Relaxed structures: NiCu2

In NiCu2, every Ni atom was replaced by Al or Pt. Each began in the structure of NiCu2, and the atoms and the lattice relaxed within its symmetry.

NiCu2 (Immm), relaxed in PBEsol (VASP):
{"group": "Immm", "cell": {"a": 2.491, "b": 3.529, "c": 7.481}, "sites": [["Cu", "4i", 0, 0, 0.3345], ["Ni", "2a", 0, 0, 0]]}

NiCu2 (Immm), relaxed in LDA (GPAW):
{"group": "Immm", "cell": {"a": 2.461, "b": 3.491, "c": 7.398}, "sites": [["Cu", "4i", 0, 0, 0.3345], ["Ni", "2a", 0, 0, 0]]}

AlCu2 (I4/mmm), unstable to distortion according to a learned potential, relaxed in PBEsol (VASP):
{"group": "I4/mmm", "cell": {"a": 3.009, "c": 8.125}, "sites": [["Al", "2a", 0, 0, 0], ["Cu", "4e", 0, 0, 0.3326]]}

AlCu2 (I4/mmm), unstable to distortion according to a learned potential, relaxed in LDA (GPAW):
{"group": "I4/mmm", "cell": {"a": 2.982, "c": 8.017}, "sites": [["Al", "2a", 0, 0, 0], ["Cu", "4e", 0, 0, 0.3326]]}

PtCu2 (Immm), relaxed in LDA (GPAW):
{"group": "Immm", "cell": {"a": 2.672, "b": 3.554, "c": 7.813}, "sites": [["Cu", "4i", 0, 0, 0.3302], ["Pt", "2a", 0, 0, 0]]}

AlCu2 (Immm), held on the lattice of NiCu2, relaxed in PBEsol (VASP):
{"group": "Immm", "cell": {"a": 2.491, "b": 3.529, "c": 7.481}, "sites": [["Al", "2a", 0, 0, 0], ["Cu", "4i", 0, 0, 0.3337]]}

AlCu2 (Immm), held on the lattice of NiCu2, relaxed in LDA (GPAW):
{"group": "Immm", "cell": {"a": 2.461, "b": 3.491, "c": 7.398}, "sites": [["Al", "2a", 0, 0, 0], ["Cu", "4i", 0, 0, 0.3337]]}
